Computed properties of TaMo2 (P4/mmm)

The starting structure is a calculated one from the Alexandria database (agm003201027).

r2SCAN: meta-GGA DFT (our DFT code), gave the structure
PBEsol: plane-wave DFT (our DFT code), relaxed for itself

Computing times, on virtual CPUs of a shared AMD EPYC server
Method | k-points | One run
r2SCAN (our DFT code) | 11×11×4 | 32 s on 1 CPU
PBEsol (our DFT code) | 11×11×4 | 22 s on 1 CPU
MS2 (VASP) | 11×11×4 | not given
rMS-RPBEl (VASP) | 11×11×4 | not given
HSE06 (our DFT code) | 9×9×3 | 47 s on 2 CPUs
HISS (our DFT code) | 9×9×3 | 52 s on 2 CPUs
One run is the wall time to compute the 6-atom cell from scratch, at fixed geometry with those k-points, plus any analysis of its bands, orbitals and charges, which differs between methods.

The plasma energy is the unscreened one, from the bands' slopes on the Fermi surface, which was sampled on a fine grid of its own, and not on the k-mesh. It is not the plasmon's energy, which is shifted by transitions between bands. Among metals that have been measured, Drude fits to optical data mostly come within 10% of such values for simple and noble metals. They are up to about 40% lower for transition metals and their compounds, and lower still for strongly correlated ones. The mean over directions is a root mean square. Spin-orbit coupling can matter with Ta: in tests on metals with 5d elements, it lowered the plasma energy by 5% typically and 17% at most. The resistivity is only the part that phonons cause in a perfect, ordered crystal, by the Boltzmann equation with harmonic phonons and no thermal expansion. In tests, half of 74 compounds measured 1.1 to 2 times r2SCAN's value, or 1.2 to 2.1 times PBEsol's, in part from their defects. A quarter measured more, carbides often several times as much, and a few about a third less than was computed. Spin-orbit coupling is left out, and can matter with Ta: in tests with Ta, W, Re, Ir and Pt, leaving it out put the resistivity 4 to 36% low. The mean over directions is the inverse of the mean conductivity, and is near a polycrystal's value.

The crystal is tetragonal (P4/mmm). Its primitive cell in fractional coordinates:
a, b, c = 3.193, 3.193, 9.595 Å; α, β, γ = 90°, 90°, 90°
Mo 0 0 0
Mo 0.5 0.5 0.5
Mo 0.5 0.5 0.1613
Mo 0.5 0.5 0.8387
Ta 0 0 0.3326
Ta 0 0 0.6674

Formation energy (eV/atom): r2SCAN gives −0.161, PBEsol gives −0.155
Volume per atom (Å³): r2SCAN gives 16.30, PBEsol gives 15.99
Resistivity from phonons at 300 K (mean over directions), in μΩ cm: r2SCAN gives 4.73, PBEsol gives 4.61
Drude plasma energy (mean over directions), in eV: r2SCAN gives 7.05, PBEsol gives 7.37

It has no band gap in r2SCAN. It has none in HSE06 or HISS either.

At 0 K, r2SCAN finds no imaginary vibration in a supercell of 192 atoms.